Computed properties of TaZr3Si3Ge (Pm)

This crystal was derived from TaTi3Si3Ge (Pm; itself made from TiSi by substitution) by replacing Ti by Zr.

Method
PBEsol: plane-wave DFT (VASP), gave the structure
PET-MAD-S 1.6: machine-learned potential, relaxed for itself

Computing times, on virtual CPUs of a shared Intel Xeon server
Method | k-points | One run
PBEsol (VASP) | 8×10×5 | 2.9 min on 4 CPUs
rSCAN (VASP) | 8×10×5 | 6.5 min on 4 CPUs
PET-MAD-S 1.6 | n/a | under 1 s on 1 CPU
One run is the wall time to compute the 8-atom cell from scratch, at fixed geometry with those k-points, plus any analysis of its bands, orbitals and charges, which differs between methods.

An atom moved by 0.9 Å as the cell relaxed, so its bonds may not be those that it was built with. The cell's proportions changed by 29% as it relaxed. The density of states is a broadened average over interpolated bands, and can be 20% or more from the value at the Fermi level itself.

Structure
Monoclinic, Pm (No. 6), with a = 5.222 Å, b = 3.779 Å, c = 6.861 Å, β = 90.8°
Si 1a (0.335, 0, 0.705), 1a (0.554, 0, 0.207), 1b (0.059, 1/2, 0.785)
Zr 1b (0.333, 1/2, 0.431), 1b (0.574, 1/2, 0.920), 1a (0.072, 0, 0.067)
Ge 1b (0.846, 1/2, 0.302)
Ta 1a (0.820, 0, 0.583)

Stability
At 0 K, PET-MAD-S 1.6 finds no imaginary vibration in a supercell of 64 atoms.

Properties
Formation energy (eV/atom): PBEsol gives −0.831, PET-MAD-S 1.6 gives −0.805
Volume per atom (Å³): PBEsol gives 16.92, PET-MAD-S 1.6 gives 17.19
Bulk modulus (GPa): PET-MAD-S 1.6 gives 143
Density of states at E_F (states/eV per atom): PBEsol gives 0.40

It has no band gap in PBEsol, and the states at the Fermi level are mainly Zr d and Ta d.